Mn2FePdNi12 (Pmmm)

This crystal was built from Mn2FePtNi12 (Pmmm; itself made from Ni3Fe by substitution) by replacing Pt by Pd.

We optimised the atoms and lattice with plane-wave PBEsol in VASP, keeping the symmetry. For comparison we relaxed it with the machine-learned potential PET-OMat-S.

Computing times, on virtual CPUs of a shared server
Method | k-points | One run
PBEsol (VASP) | 9×4×4 | 4.6 min on 16 CPUs
PET-OMat-S | n/a | under 1 s on 1 CPU
One run is the wall time to compute the 16-atom cell from scratch, at fixed geometry with those k-points, plus any analysis of its bands, orbitals and charges, which differs between methods.

The density of states is a broadened average over interpolated bands, and can be 20% or more from the value at the Fermi level itself. The formation energy's elemental references include antiferromagnetic fcc Mn. The spins were started parallel, and another order may lie lower.

data_Mn2FePdNi12
_symmetry_space_group_name_H-M 'Pmmm'
_symmetry_Int_Tables_number 47
_cell_length_a 3.506
_cell_length_b 7.06
_cell_length_c 7.076
_cell_angle_alpha 90
_cell_angle_beta 90
_cell_angle_gamma 90
loop_
_atom_site_label
_atom_site_fract_x
_atom_site_fract_y
_atom_site_fract_z
Mn1 0 0 0.5
Mn2 0 0.5 0.5
Fe1 0 0.5 0
Ni1 0 0.2548 0.2514
Ni2 0.5 0 0.2561
Ni3 0.5 0.2587 0
Ni4 0.5 0.5 0.2486
Ni5 0.5 0.2522 0.5
Pd1 0 0 0

At 0 K, PET-OMat-S finds no imaginary vibration in a supercell of 32 atoms.

Property | PBEsol | PET-OMat-S
Formation energy (eV/atom) | −0.044 | −0.073
Spin moment per atom (μB) | 1.01 | n/a
Volume per atom (Å³) | 10.95 | 11.39
Bulk modulus (GPa) | n/a | 179
Density of states within 0.4 eV of E_F (states/eV per atom) | 1.16 | n/a

It has no band gap in PBEsol, and the states at the Fermi level are mainly Ni d. PBEsol in the program GPAW has no result, as it didn't converge within the allowed steps.